Crystal record: CuSnSb (I4mm)

CuSnSb was built from AgInSb (Fmm2; itself made from In by substitution) by replacing Ag by Cu, then replacing In by Sn.

Method
Our DFT code relaxed the cell in r2SCAN+D3(BJ), with our DFT code's soft PAW datasets, plane waves to 500 eV, Gaussian smearing of 0.1 eV. That geometry also served for the hybrid HSE06+D3(BJ) (our DFT code). A copy was also relaxed with rVV10 (our DFT code).

Computing times, on virtual CPUs of a shared AMD EPYC server
Method | k-points | One run
r2SCAN+D3(BJ) (our DFT code) | 12×12×12 | 63 s on 1 CPU
r2SCAN+D3(BJ) (GPAW) | 12×12×12 | not given
rVV10 (our DFT code) | 12×12×12 | 54 s on 1 CPU
r2SCAN+SOC (our DFT code) | 12×12×12 | 2.6 min on 1 CPU
TASK (VASP) | 12×12×12 | not given
HSE06+D3(BJ) (our DFT code) | 10×10×10 | 2.3 min on 6 CPUs
RPA@r2SCAN (VASP) | n/a | not given
One run is the wall time to compute the 3-atom cell from scratch, at fixed geometry with those k-points, plus any analysis of its bands, orbitals and charges, which differs between methods. The RPA's time for a cell covers about twenty starts of its program, on the primitive cell and several k-meshes, which count as one run.

A machine-learned potential finds that this structure, once disturbed, distorts and gains at least 39 meV per atom. The Fermi velocity is from interpolated bands, which at times puts it 10 to 20% too low. HSE06+D3(BJ) tends to make a metal's bands too wide and its moments too large, so a GGA is often nearer to measurement. The density of states is a broadened average over interpolated bands, and can be 20% or more from the value at the Fermi level itself.

Structure
The crystal is tetragonal (I4mm). Its primitive cell in fractional coordinates:
a, b, c = 3.193, 3.193, 6.744 Å; α, β, γ = 103.69°, 76.31°, 90°
Cu 0.6652 0.3348 0.6696
Sn 0.3014 0.6986 0.3972
Sb 0.0334 0.9666 0.9332

Stability
At 0 K, rVV10 finds a vibration that is very soft or unstable. In r2SCAN+D3(BJ) it is unstable against its elements. The RPA's numerical error is about 5 meV per atom in a crystal with a clear gap and 15 in one without, or at times three times that, so it doesn't resolve smaller differences. In RPA@r2SCAN (VASP), at the r2SCAN+D3(BJ) geometry, this crystal's formation energy from the elements is 0.164 eV/atom.

Properties
Property | Method and value
Formation energy (eV/atom) | r2SCAN+D3(BJ) gives 0.241, rVV10 gives 0.171
Volume per atom (Å³) | r2SCAN+D3(BJ) gives 21.60, rVV10 gives 23.27
Density of states at E_F (states/eV per atom) | r2SCAN+D3(BJ) gives 0.42, HSE06+D3(BJ) gives 0.34, rVV10 gives 0.48
Highest phonon at Γ (cm⁻¹) | rVV10 gives 114
Mean Fermi velocity (10⁵ m/s) | r2SCAN+D3(BJ) gives 8.9, HSE06+D3(BJ) gives 10.2, rVV10 gives 7.8

It has no band gap in r2SCAN+D3(BJ). It has none in HSE06+D3(BJ) either.